V3PdCu (I4mm)

The starting structure is a calculated one from the Open Quantum Materials Database.

Method
VASP relaxed the cell in r2SCAN, with PBE PAW potentials (V_sv, Cu, Pd), a 500 eV cutoff, Gaussian smearing of 0.1 eV. That geometry also served for LDA (Quantum ESPRESSO). A copy was also relaxed with PBEsol (VASP) and the machine-learned potential PET-OMat-S.

Computing times, on virtual CPUs of a shared Intel Xeon server
Method | k-points | One run
r2SCAN (VASP) | 11×11×11 | not given
PBEsol (VASP) | 11×11×11 | not given
LDA (Quantum ESPRESSO) | 11×11×11 | 3.3 min on 2 CPUs
MS1 (VASP) | 11×11×11 | not given
SCAN (VASP) | 11×11×11 | not given
PET-OMat-S | n/a | under 1 s on 1 CPU
One run is the wall time to compute the 5-atom cell from scratch, at fixed geometry with those k-points, plus any analysis of its bands, orbitals and charges, which differs between methods.

The density of states is a broadened average over interpolated bands, and can be 20% or more from the value at the Fermi level itself.

Structure
The crystal is tetragonal (I4mm). Its primitive cell in JSON:
{"lattice_angstrom": [[-3.022, 0.0, 0.0], [0.0, -3.022, 0.0], [-1.511, 1.511, 7.2395]], "species": ["V", "V", "V", "Cu", "Pd"], "fractional": [[0.9971, 0.0029, 0.0058], [0.1914, 0.8086, 0.6171], [0.5921, 0.4079, 0.8157], [0.4006, 0.5994, 0.1988], [0.7964, 0.2036, 0.4072]]}

Properties
Property | r2SCAN | PBEsol | PET-OMat-S | LDA
Formation energy (eV/atom) | −0.118 | −0.115 | −0.113 | n/a
Volume per atom (Å³) | 13.22 | 12.95 | 13.48 | n/a
Bulk modulus (GPa) | n/a | n/a | 176 | n/a
Density of states at E_F (states/eV per atom) | 0.82 | 0.89 | n/a | 0.91

It has no band gap in r2SCAN, and the states at the Fermi level are mainly V d.

Stability
At 0 K, PET-OMat-S finds no imaginary vibration in a supercell of 80 atoms.